Relaxed structures: YAgSe2

Biaxial strain was applied to YAgSe2 in the (100) plane. Positive strain is tensile. Indices refer to the conventional cell of the ordered crystal (C2/m). The atoms and the rest of the lattice relaxed, so that the only stress is the imposed one.

YAgSe2 (C2/m), -3% biaxial strain in the (100) plane, relaxed in r2SCAN (VASP):
{"group": "C2/m", "cell": {"a": 15.682, "b": 4.064, "c": 7.0, "beta": 115.13}, "sites": [["Ag", "4i", 0.0479, 0, 0.2335], ["Se", "4i", 0.136, 0, 0.9639], ["Se", "4i", 0.1363, 0.5, 0.4899], ["Y", "4i", 0.2427, 0.5, 0.2473]]}

YAgSe2 (C2/m), -3% biaxial strain in the (100) plane, relaxed in PBEsol (GPAW):
{"group": "C2/m", "cell": {"a": 15.345, "b": 4.024, "c": 6.851, "beta": 115.71}, "sites": [["Ag", "4i", 0.0572, 0, 0.2357], ["Se", "4i", 0.1313, 0, 0.9484], ["Se", "4i", 0.1342, 0.5, 0.4979], ["Y", "4i", 0.2373, 0.5, 0.244]]}

YAgSe2 (C2/m), -1.5% biaxial strain in the (100) plane, relaxed in r2SCAN (VASP):
{"group": "C2/m", "cell": {"a": 15.625, "b": 4.127, "c": 7.108, "beta": 116.06}, "sites": [["Ag", "4i", 0.0491, 0, 0.2322], ["Se", "4i", 0.1363, 0.5, 0.4848], ["Se", "4i", 0.1373, 0, 0.9667], ["Y", "4i", 0.2443, 0.5, 0.2489]]}

YAgSe2 (C2/m), -1.5% biaxial strain in the (100) plane, relaxed in PBEsol (GPAW):
{"group": "C2/m", "cell": {"a": 15.286, "b": 4.086, "c": 6.957, "beta": 116.59}, "sites": [["Ag", "4i", 0.0582, 0, 0.2352], ["Se", "4i", 0.1327, 0, 0.9524], ["Se", "4i", 0.1339, 0.5, 0.4922], ["Y", "4i", 0.2391, 0.5, 0.2458]]}

YAgSe2 (C2/m), +1.5% biaxial strain in the (100) plane, relaxed in r2SCAN (VASP):
{"group": "C2/m", "cell": {"a": 15.514, "b": 4.253, "c": 7.324, "beta": 117.86}, "sites": [["Ag", "4i", 0.0508, 0, 0.2299], ["Se", "4i", 0.1361, 0.5, 0.4744], ["Se", "4i", 0.1404, 0, 0.9737], ["Y", "4i", 0.2478, 0.5, 0.2523]]}

YAgSe2 (C2/m), +1.5% biaxial strain in the (100) plane, relaxed in PBEsol (GPAW):
{"group": "C2/m", "cell": {"a": 15.151, "b": 4.211, "c": 7.169, "beta": 118.12}, "sites": [["Ag", "4i", 0.0595, 0, 0.8852], ["Se", "4i", 0.1335, 0.5, 0.7865], ["Se", "4i", 0.1362, 0, 0.3108], ["Y", "4i", 0.2428, 0.5, 0.2359]]}

YAgSe2 (C2/m), +3% biaxial strain in the (100) plane, relaxed in r2SCAN (VASP):
{"group": "C2/m", "cell": {"a": 15.458, "b": 4.315, "c": 7.432, "beta": 118.73}, "sites": [["Ag", "4i", 0.0516, 0, 0.8745], ["Se", "4i", 0.136, 0.5, 0.8027], ["Se", "4i", 0.1422, 0, 0.307], ["Y", "4i", 0.2492, 0.5, 0.2444]]}

YAgSe2 (C2/m), +3% biaxial strain in the (100) plane, relaxed in PBEsol (GPAW):
{"group": "C2/m", "cell": {"a": 15.034, "b": 4.273, "c": 7.275, "beta": 118.53}, "sites": [["Ag", "4i", 0.0598, 0, 0.887], ["Se", "4i", 0.1333, 0.5, 0.7923], ["Se", "4i", 0.1383, 0, 0.3099], ["Y", "4i", 0.2447, 0.5, 0.2376]]}

YAgSe2 (C2/m), +3% biaxial strain in the (100) plane, other dimensions held, relaxed in r2SCAN (VASP):
{"group": "C2/m", "cell": {"a": 15.668, "b": 4.315, "c": 7.432, "beta": 117.67}, "sites": [["Ag", "4i", 0.0484, 0, 0.2284], ["Se", "4i", 0.1377, 0.5, 0.4707], ["Se", "4i", 0.1425, 0, 0.9803], ["Y", "4i", 0.2498, 0.5, 0.2539]]}

YAgSe2 (C2/m), +3% biaxial strain in the (100) plane, other dimensions held, relaxed in PBEsol (GPAW):
{"group": "C2/m", "cell": {"a": 15.327, "b": 4.273, "c": 7.274, "beta": 118.15}, "sites": [["Ag", "4i", 0.0575, 0, 0.2325], ["Se", "4i", 0.1353, 0.5, 0.476], ["Se", "4i", 0.1382, 0, 0.9689], ["Y", "4i", 0.2449, 0.5, 0.2512]]}
